Relaxed structures: BaSrMgPd

Films of BaSrMgPd with (11-20) faces were cut to different thicknesses. Each has the bulk's composition, and bare surfaces. Indices refer to the conventional cell of the ordered crystal (R3m). The in-plane lattice was held at the bulk's, and all atoms relaxed.

BaSrMgPd (R3m), relaxed in PBEsol (our DFT code):
{"group": "R3m", "cell": {"a": 4.575, "c": 24.292}, "sites": [["Ba", "3a", 0, 0, 0.0009], ["Mg", "3a", 0, 0, 0.7599], ["Pd", "3a", 0, 0, 0.4263], ["Sr", "3a", 0, 0, 0.1781]]}

BaSrMgPd (R3m), relaxed in r2SCAN+SOC (our DFT code):
{"group": "R3m", "cell": {"a": 4.621, "c": 25.107}, "sites": [["Ba", "3a", 0, 0, 0.0014], ["Mg", "3a", 0, 0, 0.7601], ["Pd", "3a", 0, 0, 0.4263], ["Sr", "3a", 0, 0, 0.1773]]}

BaSrMgPd (R3m), relaxed in AM05 (SIESTA):
{"group": "R3m", "cell": {"a": 4.556, "c": 24.261}, "sites": [["Ba", "3a", 0, 0, 0.0005], ["Mg", "3a", 0, 0, 0.2397], ["Pd", "3a", 0, 0, 0.5746], ["Sr", "3a", 0, 0, 0.8202]]}

The (11-20) surface of BaSrMgPd (R3m), 4.6 Å film, relaxed in r2SCAN (our DFT code):
8
Lattice="8.7883 0.0602 0 -2.4813 7.6085 0 0 0 15.2871" pbc="T T F"
Mg 4.302 6.507 5.918
Ba 7.483 3.321 6.455
Sr 3.557 2.013 6.658
Pd 4.888 4.577 7.627
Pd 6.129 0.772 7.661
Sr 2.316 5.818 8.629
Ba 6.242 7.125 8.832
Mg 5.543 2.703 9.369

The (11-20) surface of BaSrMgPd (R3m), 4.6 Å film, relaxed in PBEsol (our DFT code):
8
Lattice="8.517 -0.0004 0 -2.4566 7.5327 0 0 0 15.2871" pbc="T T F"
Mg 4.131 6.408 5.906
Ba 7.253 3.235 6.482
Sr 3.4 1.948 6.676
Pd 4.71 4.489 7.619
Pd 5.939 0.723 7.668
Sr 2.172 5.715 8.611
Ba 6.025 7.001 8.805
Mg 5.359 2.642 9.381

The (11-20) surface of BaSrMgPd (R3m), 4.6 Å film, relaxed in r2SCAN+SOC (our DFT code):
8
Lattice="8.7838 0.0584 0 -2.4816 7.6093 0 0 0 15.2871" pbc="T T F"
Mg 4.298 6.506 5.919
Ba 7.48 3.32 6.455
Sr 3.554 2.012 6.658
Pd 4.885 4.576 7.626
Pd 6.125 0.771 7.661
Sr 2.313 5.817 8.629
Ba 6.239 7.125 8.832
Mg 5.539 2.702 9.368

The (11-20) surface of BaSrMgPd (R3m), 4.6 Å film, relaxed in AM05 (SIESTA):
8
Lattice="8.5039 0.0065 0 -2.4468 7.5026 0 0 0 15.2871" pbc="T T F"
Mg 4.137 6.403 5.874
Ba 7.3 3.196 6.541
Sr 3.343 1.961 6.74
Pd 4.698 4.476 7.608
Pd 5.921 0.725 7.679
Sr 2.119 5.713 8.547
Ba 6.077 6.947 8.746
Mg 5.361 2.652 9.413

The (11-20) surface of BaSrMgPd (R3m), 6.9 Å film, relaxed in r2SCAN (our DFT code):
12
Lattice="8.7883 0.0602 0 -2.4813 7.6085 0 0 0 17.5742" pbc="T T F"
Ba 7.495 3.553 6.204
Mg 4.454 5.794 6.289
Sr 3.357 2.395 6.641
Pd 6.149 0.698 6.708
Mg 5.832 2.077 8.787
Pd 4.826 4.528 8.787
Sr 2.16 6.378 8.787
Ba 6.203 7.587 8.787
Pd 6.149 0.698 10.867
Sr 3.357 2.395 10.933
Mg 4.454 5.794 11.285
Ba 7.495 3.553 11.371

The (11-20) surface of BaSrMgPd (R3m), 6.9 Å film, relaxed in PBEsol (our DFT code):
12
Lattice="8.517 -0.0004 0 -2.4566 7.5327 0 0 0 17.5742" pbc="T T F"
Ba 7.252 3.512 6.301
Mg 4.269 5.683 6.298
Pd 5.964 0.656 6.699
Sr 3.222 2.304 6.65
Mg 5.632 1.992 8.787
Pd 4.673 4.436 8.787
Sr 2.034 6.276 8.787
Ba 5.959 7.461 8.787
Pd 5.964 0.656 10.876
Sr 3.222 2.304 10.924
Ba 7.252 3.512 11.273
Mg 4.269 5.683 11.276

The (11-20) surface of BaSrMgPd (R3m), 6.9 Å film, relaxed in r2SCAN+SOC (our DFT code):
12
Lattice="8.7838 0.0584 0 -2.4816 7.6093 0 0 0 17.5742" pbc="T T F"
Ba 7.49 3.554 6.206
Mg 4.45 5.793 6.29
Sr 3.355 2.394 6.641
Pd 6.146 0.696 6.707
Mg 5.828 2.075 8.787
Pd 4.826 4.527 8.787
Sr 2.156 6.377 8.787
Ba 6.199 7.587 8.787
Pd 6.146 0.696 10.867
Sr 3.355 2.394 10.934
Mg 4.45 5.793 11.284
Ba 7.49 3.554 11.368

The (11-20) surface of BaSrMgPd (R3m), 6.9 Å film, relaxed in AM05 (SIESTA):
12
Lattice="8.5039 0.0065 0 -2.4468 7.5026 0 0 0 17.5742" pbc="T T F"
Mg 4.28 5.646 6.28
Ba 7.292 3.603 6.522
Pd 5.937 0.639 6.63
Sr 3.163 2.354 6.719
Mg 5.585 1.859 8.787
Pd 4.739 4.357 8.787
Sr 2.001 6.196 8.787
Ba 5.988 7.458 8.787
Pd 5.937 0.639 10.944
Sr 3.163 2.354 10.855
Ba 7.292 3.603 11.052
Mg 4.28 5.646 11.294

The (11-20) surface of BaSrMgPd (R3m), 9.1 Å film, relaxed in r2SCAN (our DFT code):
16
Lattice="8.7883 0.0602 0 -2.4813 7.6085 0 0 0 19.8614" pbc="T T F"
Mg 4.394 5.921 6.124
Ba 7.392 3.561 6.37
Sr 3.45 2.388 6.687
Pd 6.118 0.731 6.876
Pd 4.961 4.477 8.359
Sr 2.056 6.249 8.609
Ba 6.311 7.623 8.565
Mg 5.777 1.887 9.116
Mg 4.537 5.691 10.745
Sr 3.297 2.445 11.253
Ba 7.552 3.818 11.296
Pd 6.202 0.673 11.502
Pd 4.877 4.535 12.985
Sr 2.21 6.192 13.175
Ba 6.152 7.366 13.491
Mg 5.635 2.117 13.738

The (11-20) surface of BaSrMgPd (R3m), 9.1 Å film, relaxed in PBEsol (our DFT code):
16
Lattice="8.517 -0.0004 0 -2.4566 7.5327 0 0 0 19.8614" pbc="T T F"
Mg 4.221 5.806 6.119
Ba 7.166 3.492 6.441
Sr 3.304 2.314 6.704
Pd 5.934 0.685 6.878
Pd 4.775 4.39 8.368
Sr 1.939 6.156 8.612
Ba 6.064 7.486 8.565
Mg 5.586 1.832 9.118
Mg 4.358 5.598 10.743
Sr 3.167 2.389 11.249
Ba 7.293 3.72 11.296
Pd 6.003 0.624 11.494
Pd 4.706 4.452 12.983
Sr 2.076 6.081 13.157
Ba 5.937 7.258 13.42
Mg 5.449 2.04 13.743

The (11-20) surface of BaSrMgPd (R3m), 9.1 Å film, relaxed in r2SCAN+SOC (our DFT code):
16
Lattice="8.7838 0.0584 0 -2.4816 7.6093 0 0 0 19.8614" pbc="T T F"
Mg 4.392 5.921 6.123
Ba 7.389 3.56 6.37
Sr 3.447 2.387 6.687
Pd 6.115 0.73 6.875
Pd 4.958 4.477 8.36
Sr 2.054 6.249 8.608
Ba 6.306 7.621 8.566
Mg 5.774 1.885 9.115
Mg 4.533 5.69 10.746
Sr 3.295 2.444 11.253
Ba 7.546 3.816 11.295
Pd 6.198 0.672 11.502
Pd 4.874 4.534 12.986
Sr 2.206 6.192 13.175
Ba 6.148 7.365 13.491
Mg 5.633 2.116 13.738

The (11-20) surface of BaSrMgPd (R3m), 9.1 Å film, relaxed in AM05 (SIESTA):
16
Lattice="8.5039 0.0065 0 -2.4468 7.5026 0 0 0 19.8614" pbc="T T F"
Mg 4.281 5.781 6.17
Ba 7.213 3.482 6.523
Pd 5.873 0.686 6.829
Sr 3.213 2.382 6.83
Pd 4.837 4.347 8.425
Sr 1.89 6.129 8.625
Ba -2.412 7.481 8.676
Mg 5.557 1.777 9.107
Mg 4.333 5.528 10.755
Sr 3.114 2.378 11.236
Ba -1.189 3.729 11.186
Pd 6.06 0.596 11.436
Pd 4.65 4.438 13.032
Sr 1.99 6.133 13.032
Ba 5.989 7.233 13.339
Mg 5.504 2.03 13.692

The (11-20) surface of BaSrMgPd (R3m), 11.4 Å film, relaxed in r2SCAN (our DFT code):
20
Lattice="8.7883 0.0602 0 -2.4813 7.6085 0 0 0 22.1485" pbc="T T F"
Mg 4.345 6.124 6.138
Ba 7.399 3.583 6.475
Sr 3.421 2.432 6.88
Pd 6.084 0.882 7.169
Pd 5.001 4.571 8.324
Sr 2.235 6.271 8.782
Ba 6.109 7.549 8.802
Mg 5.774 2.177 9.454
Sr 2.81 1.755 11.074
Ba -0.714 4.322 11.074
Mg 4.541 4.93 11.074
Pd 3.75 7.644 11.074
Mg 5.774 2.177 12.694
Ba 6.109 7.549 13.346
Sr 2.235 6.271 13.366
Pd 5.001 4.571 13.824
Pd 6.084 0.882 14.979
Sr 3.421 2.432 15.268
Ba 7.399 3.583 15.673
Mg 4.345 6.124 16.011

The (11-20) surface of BaSrMgPd (R3m), 11.4 Å film, relaxed in PBEsol (our DFT code):
20
Lattice="8.517 -0.0004 0 -2.4566 7.5327 0 0 0 22.1485" pbc="T T F"
Mg 4.201 6.012 6.164
Ba 7.186 3.527 6.568
Sr 3.275 2.361 6.919
Pd 5.91 0.84 7.178
Pd 4.817 4.484 8.361
Sr 2.088 6.177 8.759
Ba 5.868 7.412 8.846
Mg 5.598 2.113 9.459
Sr 2.705 1.656 11.074
Ba -0.7 4.297 11.074
Mg 4.325 4.848 11.074
Pd 3.513 7.517 11.074
Mg 5.598 2.113 12.689
Ba 5.868 7.412 13.302
Sr 2.088 6.177 13.389
Pd 4.817 4.484 13.787
Pd 5.91 0.84 14.97
Sr 3.275 2.361 15.23
Ba 7.186 3.527 15.58
Mg 4.201 6.012 15.984

The (11-20) surface of BaSrMgPd (R3m), 11.4 Å film, relaxed in r2SCAN+SOC (our DFT code):
20
Lattice="8.7838 0.0584 0 -2.4816 7.6093 0 0 0 22.1485" pbc="T T F"
Mg 4.342 6.124 6.139
Ba 7.396 3.582 6.476
Sr 3.419 2.431 6.88
Pd 6.081 0.881 7.17
Pd 4.997 4.571 8.325
Sr 2.231 6.27 8.782
Ba 6.104 7.549 8.802
Mg 5.771 2.177 9.453
Sr 2.81 1.751 11.074
Ba -0.716 4.322 11.074
Mg 4.536 4.931 11.074
Pd 3.745 7.646 11.074
Mg 5.771 2.177 12.695
Ba 6.104 7.549 13.347
Sr 2.231 6.27 13.367
Pd 4.997 4.571 13.823
Pd 6.081 0.881 14.979
Sr 3.419 2.431 15.268
Ba 7.396 3.582 15.673
Mg 4.342 6.124 16.01

The (11-20) surface of BaSrMgPd (R3m), 11.4 Å film, relaxed in AM05 (SIESTA):
20
Lattice="8.5039 0.0065 0 -2.4468 7.5026 0 0 0 22.1485" pbc="T T F"
Mg 4.204 6.011 6.149
Ba 7.198 3.55 6.616
Pd 5.85 0.871 7.149
Sr 3.153 2.418 7.074
Pd 4.804 4.484 8.368
Sr 2.057 6.174 8.729
Ba 5.895 7.383 8.868
Mg 5.619 2.125 9.464
Sr 2.796 1.488 11.074
Ba -0.502 4.143 11.074
Mg 4.313 4.786 11.074
Pd 3.492 7.477 11.074
Mg 5.619 2.125 12.685
Ba 5.895 7.383 13.281
Sr 2.057 6.174 13.42
Pd 4.804 4.484 13.78
Pd 5.85 0.871 14.999
Sr 3.153 2.418 15.074
Ba 7.198 3.55 15.532
Mg 4.204 6.011 16
